Relaxed structures: CdZn3SeTe3

In CdZn3SeTe3, a fraction x of the Te atoms was replaced by S. Every composition used one cell of 8 atoms with 3 of these sites, and the atoms and the lattice relaxed.

CdZn3SeTe3 (Amm2), relaxed in HSE06 (our DFT code):
{"group": "Amm2", "cell": {"a": 4.35, "b": 8.669, "c": 12.298}, "sites": [["Cd", "2b", 0.5, 0, 0.009], ["Se", "2a", 0, 0, 0.1349], ["Te", "2a", 0, 0, 0.6249], ["Te", "4e", 0.5, 0.2424, 0.3699], ["Zn", "2b", 0.5, 0, 0.4998], ["Zn", "4d", 0, 0.2408, 0.2458]]}

CdZn3SeTe3 (Amm2), relaxed in LDA (GPAW):
{"group": "Amm2", "cell": {"a": 4.235, "b": 8.441, "c": 11.964}, "sites": [["Cd", "2b", 0.5, 0, 0.0084], ["Se", "2a", 0, 0, 0.1354], ["Te", "2a", 0, 0, 0.6249], ["Te", "4e", 0.5, 0.2418, 0.3697], ["Zn", "2b", 0.5, 0, 0.5001], ["Zn", "4d", 0, 0.2417, 0.2459]]}

CdZn3SeTe2S (Pm), relaxed in PBEsol (our DFT code):
{"group": "Pm", "cell": {"a": 7.205, "b": 4.162, "c": 7.255, "beta": 109.52}, "sites": [["Cd", "1b", 0.0201, 0.5, 0.0184], ["S", "1b", 0.1285, 0.5, 0.3922], ["Se", "1a", 0.1319, 0, 0.8605], ["Te", "1a", 0.6257, 0, 0.3751], ["Te", "1b", 0.614, 0.5, 0.8689], ["Zn", "1a", 0.0201, 0, 0.4984], ["Zn", "1a", 0.4863, 0, 0.9966], ["Zn", "1b", 0.4733, 0.5, 0.49]]}

CdZn3SeTe2S (Pm), relaxed in r2SCAN (our DFT code):
{"group": "Pm", "cell": {"a": 7.258, "b": 4.194, "c": 7.316, "beta": 109.55}, "sites": [["Cd", "1b", 0.0207, 0.5, 0.0184], ["S", "1b", 0.1287, 0.5, 0.3928], ["Se", "1a", 0.1324, 0, 0.8602], ["Te", "1a", 0.6247, 0, 0.3743], ["Te", "1b", 0.614, 0.5, 0.8689], ["Zn", "1a", 0.0198, 0, 0.4992], ["Zn", "1a", 0.4863, 0, 0.9959], ["Zn", "1b", 0.4735, 0.5, 0.4904]]}

CdZn3SeTe2S (Pm), relaxed in LDA (GPAW):
{"group": "Pm", "cell": {"a": 7.104, "b": 4.103, "c": 7.152, "beta": 109.51}, "sites": [["Cd", "1b", 0.0193, 0.5, 0.0183], ["S", "1b", 0.1286, 0.5, 0.3924], ["Se", "1a", 0.1321, 0, 0.8604], ["Te", "1a", 0.6258, 0, 0.3752], ["Te", "1b", 0.6138, 0.5, 0.8688], ["Zn", "1a", 0.0196, 0, 0.498], ["Zn", "1a", 0.4869, 0, 0.9969], ["Zn", "1b", 0.4739, 0.5, 0.4901]]}

CdZn3SeTe2S (Pm), relaxed in r2SCAN+SOC (our DFT code):
{"group": "Pm", "cell": {"a": 7.258, "b": 4.194, "c": 7.316, "beta": 109.55}, "sites": [["Cd", "1b", 0.0207, 0.5, 0.0185], ["S", "1b", 0.1288, 0.5, 0.3928], ["Se", "1a", 0.1323, 0, 0.8602], ["Te", "1a", 0.6247, 0, 0.3743], ["Te", "1b", 0.614, 0.5, 0.8689], ["Zn", "1a", 0.0198, 0, 0.4991], ["Zn", "1a", 0.4862, 0, 0.9958], ["Zn", "1b", 0.4735, 0.5, 0.4904]]}

CdZn3SeTeS2 (Amm2), relaxed in PBEsol (our DFT code):
{"group": "Amm2", "cell": {"a": 4.028, "b": 8.119, "c": 11.436}, "sites": [["Cd", "2b", 0.5, 0, 0.992], ["S", "4e", 0.5, 0.2384, 0.3697], ["Se", "2a", 0, 0, 0.1362], ["Te", "2a", 0, 0, 0.6267], ["Zn", "2b", 0.5, 0, 0.4842], ["Zn", "4d", 0, 0.2408, 0.2607]]}

CdZn3SeTeS2 (Amm2), relaxed in r2SCAN (our DFT code):
{"group": "Amm2", "cell": {"a": 4.058, "b": 8.183, "c": 11.513}, "sites": [["Cd", "2b", 0.5, 0, 0.9918], ["S", "4e", 0.5, 0.2377, 0.3697], ["Se", "2a", 0, 0, 0.1362], ["Te", "2a", 0, 0, 0.627], ["Zn", "2b", 0.5, 0, 0.4845], ["Zn", "4d", 0, 0.2402, 0.2605]]}

CdZn3SeS3 (Amm2), relaxed in HSE06 (our DFT code):
{"group": "Amm2", "cell": {"a": 3.946, "b": 7.964, "c": 11.24}, "sites": [["Cd", "2b", 0.5, 0, 0.9905], ["S", "2a", 0, 0, 0.6263], ["S", "4e", 0.5, 0.2368, 0.3696], ["Se", "2a", 0, 0, 0.1371], ["Zn", "2b", 0.5, 0, 0.5011], ["Zn", "4d", 0, 0.2426, 0.7529]]}

CdZn3SeS3 (Amm2), relaxed in LDA (GPAW):
{"group": "Amm2", "cell": {"a": 3.844, "b": 7.771, "c": 10.957}, "sites": [["Cd", "2b", 0.5, 0, 0.9892], ["S", "2a", 0, 0, 0.6265], ["S", "4e", 0.5, 0.2351, 0.3693], ["Se", "2a", 0, 0, 0.1379], ["Zn", "2b", 0.5, 0, 0.5017], ["Zn", "4d", 0, 0.2416, 0.7531]]}

CdZn3SeS3 (Amm2), relaxed in r2SCAN+SOC (our DFT code):
{"group": "Amm2", "cell": {"a": 3.92, "b": 7.928, "c": 11.183}, "sites": [["Cd", "2b", 0.5, 0, 0.9895], ["S", "2a", 0, 0, 0.6268], ["S", "4e", 0.5, 0.2354, 0.3694], ["Se", "2a", 0, 0, 0.1376], ["Zn", "2b", 0.5, 0, 0.5015], ["Zn", "4d", 0, 0.2427, 0.7529]]}
